Relaxed structures: MgZn3Cd2O6

Biaxial strain was applied to MgZn3Cd2O6 in the (100) plane. Positive strain is tensile. Indices refer to the conventional cell of the ordered crystal (Cm). The atoms and the rest of the lattice relaxed, so that the only stress is the imposed one.

MgZn3Cd2O6 (Cm), relaxed in PBE (VASP):
{"group": "Cm", "cell": {"a": 12.49, "b": 3.396, "c": 8.031, "beta": 104.2}, "sites": [["Cd", "2a", 0.3863, 0.5, 0.7836], ["Cd", "2a", 0.4455, 0.5, 0.3838], ["Mg", "2a", 0.064, 0.5, 0.1075], ["O", "2a", 0, 0.5, 0.8566], ["O", "2a", 0.105, 0, 0.5856], ["O", "2a", 0.1488, 0, 0.1855], ["O", "2a", 0.2518, 0.5, 0.9223], ["O", "2a", 0.3025, 0.5, 0.5038], ["O", "2a", 0.4297, 0, 0.2031], ["Zn", "2a", 0.1161, 0.5, 0.7265], ["Zn", "2a", 0.2159, 0, 0.4397], ["Zn", "2a", 0.2736, 0, 0.0627]]}

MgZn3Cd2O6 (Cm), relaxed in PW91 (SIESTA):
{"group": "Cm", "cell": {"a": 12.44, "b": 3.405, "c": 7.989, "beta": 103.84}, "sites": [["Cd", "2a", 0.3862, 0.5, 0.7842], ["Cd", "2a", 0.4457, 0.5, 0.3831], ["Mg", "2a", 0.0656, 0.5, 0.1068], ["O", "2a", 0.1047, 0, 0.5856], ["O", "2a", 0.1498, 0, 0.1874], ["O", "2a", 0.2504, 0.5, 0.9229], ["O", "2a", 0.3021, 0.5, 0.5045], ["O", "2a", 0.4292, 0, 0.2034], ["O", "2a", 0.4989, 0, 0.8545], ["Zn", "2a", 0.116, 0.5, 0.725], ["Zn", "2a", 0.2168, 0, 0.4408], ["Zn", "2a", 0.2739, 0, 0.0625]]}

MgZn3Cd2O6 (Cm), -2% biaxial strain in the (100) plane, relaxed in PBE (VASP):
{"group": "Cm", "cell": {"a": 12.749, "b": 3.328, "c": 7.87, "beta": 103.63}, "sites": [["Cd", "2a", 0.3865, 0.5, 0.7879], ["Cd", "2a", 0.4467, 0.5, 0.3878], ["Mg", "2a", 0.0625, 0.5, 0.108], ["O", "2a", 0.0009, 0.5, 0.8545], ["O", "2a", 0.1048, 0, 0.5811], ["O", "2a", 0.1479, 0, 0.1852], ["O", "2a", 0.2509, 0.5, 0.9196], ["O", "2a", 0.3042, 0.5, 0.5044], ["O", "2a", 0.4277, 0, 0.1983], ["Zn", "2a", 0.1169, 0.5, 0.7273], ["Zn", "2a", 0.2171, 0, 0.4404], ["Zn", "2a", 0.2731, 0, 0.0662]]}

MgZn3Cd2O6 (Cm), -2% biaxial strain in the (100) plane, relaxed in PW91 (SIESTA):
{"group": "Cm", "cell": {"a": 12.713, "b": 3.335, "c": 7.831, "beta": 103.38}, "sites": [["Cd", "2a", 0.3864, 0.5, 0.7894], ["Cd", "2a", 0.4467, 0.5, 0.3872], ["Mg", "2a", 0.0637, 0.5, 0.1073], ["O", "2a", 0.0001, 0.5, 0.8521], ["O", "2a", 0.1047, 0, 0.5806], ["O", "2a", 0.1488, 0, 0.187], ["O", "2a", 0.2497, 0.5, 0.9202], ["O", "2a", 0.3042, 0.5, 0.5054], ["O", "2a", 0.4269, 0, 0.1981], ["Zn", "2a", 0.1171, 0.5, 0.7254], ["Zn", "2a", 0.2181, 0, 0.4418], ["Zn", "2a", 0.2729, 0, 0.066]]}

MgZn3Cd2O6 (Cm), -1% biaxial strain in the (100) plane, relaxed in PBE (VASP):
{"group": "Cm", "cell": {"a": 12.618, "b": 3.362, "c": 7.95, "beta": 103.89}, "sites": [["Cd", "2a", 0.3865, 0.5, 0.7857], ["Cd", "2a", 0.4461, 0.5, 0.3857], ["Mg", "2a", 0.0633, 0.5, 0.1077], ["O", "2a", 0.0005, 0.5, 0.8556], ["O", "2a", 0.1048, 0, 0.5834], ["O", "2a", 0.1484, 0, 0.1854], ["O", "2a", 0.2514, 0.5, 0.921], ["O", "2a", 0.3034, 0.5, 0.5041], ["O", "2a", 0.4287, 0, 0.2007], ["Zn", "2a", 0.1165, 0.5, 0.7268], ["Zn", "2a", 0.2165, 0, 0.4401], ["Zn", "2a", 0.2734, 0, 0.0644]]}

MgZn3Cd2O6 (Cm), -1% biaxial strain in the (100) plane, relaxed in PW91 (SIESTA):
{"group": "Cm", "cell": {"a": 12.576, "b": 3.37, "c": 7.911, "beta": 103.66}, "sites": [["Cd", "2a", 0.3859, 0.5, 0.7869], ["Cd", "2a", 0.4466, 0.5, 0.3854], ["Mg", "2a", 0.0645, 0.5, 0.1069], ["O", "2a", 0.1052, 0, 0.5833], ["O", "2a", 0.1492, 0, 0.1871], ["O", "2a", 0.2499, 0.5, 0.9217], ["O", "2a", 0.3034, 0.5, 0.5048], ["O", "2a", 0.4281, 0, 0.2009], ["O", "2a", 0.4993, 0, 0.8531], ["Zn", "2a", 0.1163, 0.5, 0.7251], ["Zn", "2a", 0.2178, 0, 0.4411], ["Zn", "2a", 0.2733, 0, 0.0643]]}

MgZn3Cd2O6 (Cm), +1% biaxial strain in the (100) plane, relaxed in PBE (VASP):
{"group": "Cm", "cell": {"a": 12.364, "b": 3.43, "c": 8.111, "beta": 104.56}, "sites": [["Cd", "2a", 0.3861, 0.5, 0.7819], ["Cd", "2a", 0.4449, 0.5, 0.3819], ["Mg", "2a", 0.0648, 0.5, 0.1073], ["O", "2a", 0.1052, 0, 0.5877], ["O", "2a", 0.1492, 0, 0.1855], ["O", "2a", 0.2523, 0.5, 0.9237], ["O", "2a", 0.3017, 0.5, 0.5034], ["O", "2a", 0.4308, 0, 0.2054], ["O", "2a", 0.4995, 0, 0.8573], ["Zn", "2a", 0.1155, 0.5, 0.7262], ["Zn", "2a", 0.2154, 0, 0.4394], ["Zn", "2a", 0.2739, 0, 0.0611]]}

MgZn3Cd2O6 (Cm), +1% biaxial strain in the (100) plane, relaxed in PW91 (SIESTA):
{"group": "Cm", "cell": {"a": 12.313, "b": 3.438, "c": 8.071, "beta": 104.22}, "sites": [["Cd", "2a", 0.3858, 0.5, 0.7824], ["Cd", "2a", 0.4451, 0.5, 0.3814], ["Mg", "2a", 0.0663, 0.5, 0.1064], ["O", "2a", 0.105, 0, 0.5878], ["O", "2a", 0.1503, 0, 0.1873], ["O", "2a", 0.2509, 0.5, 0.9243], ["O", "2a", 0.3014, 0.5, 0.5041], ["O", "2a", 0.4304, 0, 0.2058], ["O", "2a", 0.4983, 0, 0.8551], ["Zn", "2a", 0.1155, 0.5, 0.7248], ["Zn", "2a", 0.2162, 0, 0.4403], ["Zn", "2a", 0.2743, 0, 0.061]]}

MgZn3Cd2O6 (Cm), +2% biaxial strain in the (100) plane, relaxed in PBE (VASP):
{"group": "Cm", "cell": {"a": 12.241, "b": 3.464, "c": 8.191, "beta": 104.96}, "sites": [["Cd", "2a", 0.3859, 0.5, 0.7802], ["Cd", "2a", 0.4443, 0.5, 0.3801], ["Mg", "2a", 0.0654, 0.5, 0.1071], ["O", "2a", 0.1055, 0, 0.5897], ["O", "2a", 0.1496, 0, 0.1854], ["O", "2a", 0.253, 0.5, 0.9251], ["O", "2a", 0.3009, 0.5, 0.5028], ["O", "2a", 0.432, 0, 0.2078], ["O", "2a", 0.4988, 0, 0.8578], ["Zn", "2a", 0.1151, 0.5, 0.7261], ["Zn", "2a", 0.2148, 0, 0.439], ["Zn", "2a", 0.2742, 0, 0.0597]]}

MgZn3Cd2O6 (Cm), +2% biaxial strain in the (100) plane, relaxed in PW91 (SIESTA):
{"group": "Cm", "cell": {"a": 12.195, "b": 3.472, "c": 8.151, "beta": 104.67}, "sites": [["Cd", "2a", 0.3856, 0.5, 0.781], ["Cd", "2a", 0.4442, 0.5, 0.3795], ["Mg", "2a", 0.0672, 0.5, 0.1065], ["O", "2a", 0.1052, 0, 0.5897], ["O", "2a", 0.151, 0, 0.1871], ["O", "2a", 0.2514, 0.5, 0.9254], ["O", "2a", 0.3006, 0.5, 0.5037], ["O", "2a", 0.4316, 0, 0.2081], ["O", "2a", 0.4976, 0, 0.8558], ["Zn", "2a", 0.1146, 0.5, 0.7245], ["Zn", "2a", 0.2157, 0, 0.4402], ["Zn", "2a", 0.2747, 0, 0.0591]]}

MgZn3Cd2O6 (Cm), +2% biaxial strain in the (100) plane, other dimensions held, relaxed in PBE (VASP):
{"group": "Cm", "cell": {"a": 12.505, "b": 3.464, "c": 8.191, "beta": 104.47}, "sites": [["Cd", "2a", 0.3869, 0.5, 0.7815], ["Cd", "2a", 0.4445, 0.5, 0.3817], ["Mg", "2a", 0.0643, 0.5, 0.1077], ["O", "2a", 0.1047, 0, 0.5871], ["O", "2a", 0.1494, 0, 0.1855], ["O", "2a", 0.2529, 0.5, 0.9227], ["O", "2a", 0.3017, 0.5, 0.5036], ["O", "2a", 0.4303, 0, 0.2059], ["O", "2a", 0.4997, 0, 0.8576], ["Zn", "2a", 0.1159, 0.5, 0.727], ["Zn", "2a", 0.2153, 0, 0.4397], ["Zn", "2a", 0.274, 0, 0.0608]]}

MgZn3Cd2O6 (Cm), +2% biaxial strain in the (100) plane, other dimensions held, relaxed in PW91 (SIESTA):
{"group": "Cm", "cell": {"a": 12.456, "b": 3.472, "c": 8.151, "beta": 104.11}, "sites": [["Cd", "2a", 0.3866, 0.5, 0.7819], ["Cd", "2a", 0.4446, 0.5, 0.3816], ["Mg", "2a", 0.0657, 0.5, 0.107], ["O", "2a", 0.1046, 0, 0.5871], ["O", "2a", 0.1506, 0, 0.1871], ["O", "2a", 0.2515, 0.5, 0.9232], ["O", "2a", 0.3014, 0.5, 0.5044], ["O", "2a", 0.4298, 0, 0.2066], ["O", "2a", 0.4985, 0, 0.8553], ["Zn", "2a", 0.1154, 0.5, 0.7252], ["Zn", "2a", 0.2162, 0, 0.4407], ["Zn", "2a", 0.2744, 0, 0.0606]]}
